Relaxed structures: Cd4Se2STe

The S and Te atoms of Cd4Se2STe were arranged in different patterns on the sites that they share. All patterns used one cell of 16 atoms with 4 of these sites, and the atoms and the lattice relaxed.

Cd4Se2STe (P1), P1 order with 80% unlike pairs, relaxed in PBEsol (VASP) (doubtful: it relaxed to a cell whose proportions differ from the given one's by over 8%):
16
Lattice="3.7509 2.1615 7.0738 -3.7506 -2.1661 7.0798 7.5042 -4.3324 -0.0032" pbc="T T T"
Cd 5.1 -4.326 3.383
Cd 1.244 -2.01 3.489
S 2.481 0.008 4.449
Se 6.257 -2.202 4.475
Cd -1.322 -2.144 6.998
Cd 2.493 0.102 6.999
Cd 6.312 -2.186 7.142
Cd 2.523 -4.458 7.151
S 8.764 -2.192 7.911
Se 4.99 0.012 7.9
Se 5.012 -4.349 7.988
Te 1.245 -2.161 8.024
Cd 4.982 -4.471 10.623
Cd 1.182 -2.186 10.807
Te 6.265 -2.158 11.446
Se 2.506 0.021 11.446

Cd4Se2STe (P1), P1 order with 60% unlike pairs, relaxed in r2SCAN (VASP):
16
Lattice="3.7816 2.1782 7.1269 -3.7785 -2.1778 7.1298 7.5759 -4.3834 -0.0032" pbc="T T T"
Cd 4.995 -4.346 3.51
Cd 1.276 -2.302 3.608
Se 6.352 -2.24 4.482
Te 2.49 0.053 4.519
Cd 2.527 -4.529 6.94
Cd -1.349 -2.187 7.105
Cd 6.398 -2.2 7.147
Cd 2.524 0.148 7.325
Se 5.014 -4.358 7.916
Te 1.286 -2.256 8.017
S 8.821 -2.144 8.049
Se 5.075 -0.045 8.058
Cd 5.023 -4.255 10.567
Cd 1.361 -2.217 10.819
S 6.325 -2.233 11.49
Se 2.515 0.046 11.556

Cd4Se2STe (P1), P1 order with 60% unlike pairs, relaxed in PBEsol (VASP) (doubtful: it relaxed to a cell whose proportions differ from the given one's by over 8%):
16
Lattice="3.7502 2.1628 7.0695 -3.7442 -2.1582 7.0696 7.5065 -4.3419 -0.0029" pbc="T T T"
Cd 4.948 -4.308 3.476
Cd 1.266 -2.285 3.58
Se 6.296 -2.224 4.443
Te 2.467 0.051 4.483
Cd 2.503 -4.484 6.881
Cd -1.335 -2.163 7.049
Cd 6.342 -2.173 7.085
Cd 2.501 0.154 7.263
Se 4.968 -4.31 7.85
Te 1.277 -2.23 7.952
S 8.741 -2.115 7.982
Se 5.031 -0.038 7.995
Cd 4.982 -4.213 10.48
Cd 1.35 -2.197 10.73
S 6.272 -2.211 11.398
Se 2.494 0.048 11.465
